Relaxed structures: NaLi2InF6

In NaLi2InF6, every Na atom was replaced by K, Cu, Rb or Ag. Each began in the structure of NaLi2InF6, and the atoms and the lattice relaxed within its symmetry.

NaLi2InF6 (R3), relaxed in PBEsol (VASP):
{"group": "R3", "cell": {"a": 5.314, "c": 14.399}, "sites": [["F", "9b", 0.0185, 0.3386, 0.7754], ["F", "9b", 0.0612, 0.7109, 0.2706], ["In", "3a", 0, 0, 0.5067], ["Li", "3a", 0, 0, 0.2148], ["Li", "3a", 0, 0, 0.7142], ["Na", "3a", 0, 0, 0.9988]]}

NaLi2InF6 (R3), relaxed in HSE06 (VASP):
{"group": "R3", "cell": {"a": 5.341, "c": 14.615}, "sites": [["F", "9b", 0.0006, 0.3416, 0.4396], ["F", "9b", 0.0561, 0.7044, 0.2676], ["In", "3a", 0, 0, 0.5069], ["Li", "3a", 0, 0, 0.2236], ["Li", "3a", 0, 0, 0.7181], ["Na", "3a", 0, 0, 0.0022]]}

KLi2InF6 (R-3), relaxed in PBEsol (VASP):
{"group": "R-3", "cell": {"a": 5.315, "c": 18.335}, "sites": [["F", "18f", 0.0025, 0.6737, 0.8914], ["In", "3b", 0, 0, 0.5], ["K", "3a", 0, 0, 0], ["Li", "6c", 0, 0, 0.1783]]}

KLi2InF6 (R-3), relaxed in HSE06 (VASP):
{"group": "R-3", "cell": {"a": 5.354, "c": 18.374}, "sites": [["F", "18f", 0.0005, 0.6656, 0.9421], ["In", "3a", 0, 0, 0], ["K", "3b", 0, 0, 0.5], ["Li", "6c", 0, 0, 0.3176]]}

CuLi2InF6 (R3), unstable to distortion according to a learned potential, relaxed in PBEsol (VASP):
{"group": "R3", "cell": {"a": 5.267, "c": 14.078}, "sites": [["Cu", "3a", 0, 0, 0.0077], ["F", "9b", 0.0137, 0.3645, 0.5572], ["F", "9b", 0.017, 0.6344, 0.0593], ["In", "3a", 0, 0, 0.4945], ["Li", "3a", 0, 0, 0.2849], ["Li", "3a", 0, 0, 0.7908]]}

CuLi2InF6 (R3), unstable to distortion according to a learned potential, relaxed in HSE06 (VASP):
{"group": "R3", "cell": {"a": 5.307, "c": 14.293}, "sites": [["Cu", "3a", 0, 0, 0.9871], ["F", "9b", 0.0193, 0.339, 0.7776], ["F", "9b", 0.0559, 0.7061, 0.2719], ["In", "3a", 0, 0, 0.5074], ["Li", "3a", 0, 0, 0.2106], ["Li", "3a", 0, 0, 0.7189]]}

RbLi2InF6 (R-3), relaxed in PBEsol (VASP):
{"group": "R-3", "cell": {"a": 5.33, "c": 19.311}, "sites": [["F", "18f", 0.0013, 0.6635, 0.5551], ["In", "3b", 0, 0, 0.5], ["Li", "6c", 0, 0, 0.1764], ["Rb", "3a", 0, 0, 0]]}

RbLi2InF6 (R-3), relaxed in HSE06 (VASP):
{"group": "R-3", "cell": {"a": 5.371, "c": 19.407}, "sites": [["F", "18f", 0.0016, 0.6706, 0.2215], ["In", "3b", 0, 0, 0.5], ["Li", "6c", 0, 0, 0.1803], ["Rb", "3a", 0, 0, 0]]}

AgLi2InF6 (R3), relaxed in PBEsol (VASP):
{"group": "R3", "cell": {"a": 5.395, "c": 14.387}, "sites": [["Ag", "3a", 0, 0, 0.0156], ["F", "9b", 0.014, 0.5932, 0.0606], ["F", "9b", 0.0176, 0.3365, 0.8871], ["In", "3a", 0, 0, 0.4933], ["Li", "3a", 0, 0, 0.2845], ["Li", "3a", 0, 0, 0.7908]]}

AgLi2InF6 (R3), held on the lattice of NaLi2InF6, relaxed in r2SCAN (VASP):
{"group": "R3", "cell": {"a": 5.272, "c": 14.246}, "sites": [["Ag", "3a", 0, 0, 0.9791], ["F", "9b", 0.0025, 0.3611, 0.448], ["F", "9b", 0.0991, 0.7559, 0.2754], ["In", "3a", 0, 0, 0.5058], ["Li", "3a", 0, 0, 0.205], ["Li", "3a", 0, 0, 0.7126]]}

AgLi2InF6 (R3), held on the lattice of NaLi2InF6, relaxed in PBEsol (VASP):
{"group": "R3", "cell": {"a": 5.314, "c": 14.398}, "sites": [["Ag", "3a", 0, 0, 0.0173], ["F", "9b", 0.0115, 0.5869, 0.0593], ["F", "9b", 0.0219, 0.3349, 0.8863], ["In", "3a", 0, 0, 0.4933], ["Li", "3a", 0, 0, 0.2864], ["Li", "3a", 0, 0, 0.7936]]}

AgLi2InF6 (R3), held on the lattice of NaLi2InF6, relaxed in HSE06 (VASP):
{"group": "R3", "cell": {"a": 5.34, "c": 14.613}, "sites": [["Ag", "3a", 0, 0, 0.0139], ["F", "9b", 0.0125, 0.5869, 0.062], ["F", "9b", 0.0198, 0.3418, 0.8871], ["In", "3a", 0, 0, 0.4931], ["Li", "3a", 0, 0, 0.2847], ["Li", "3a", 0, 0, 0.7885]]}
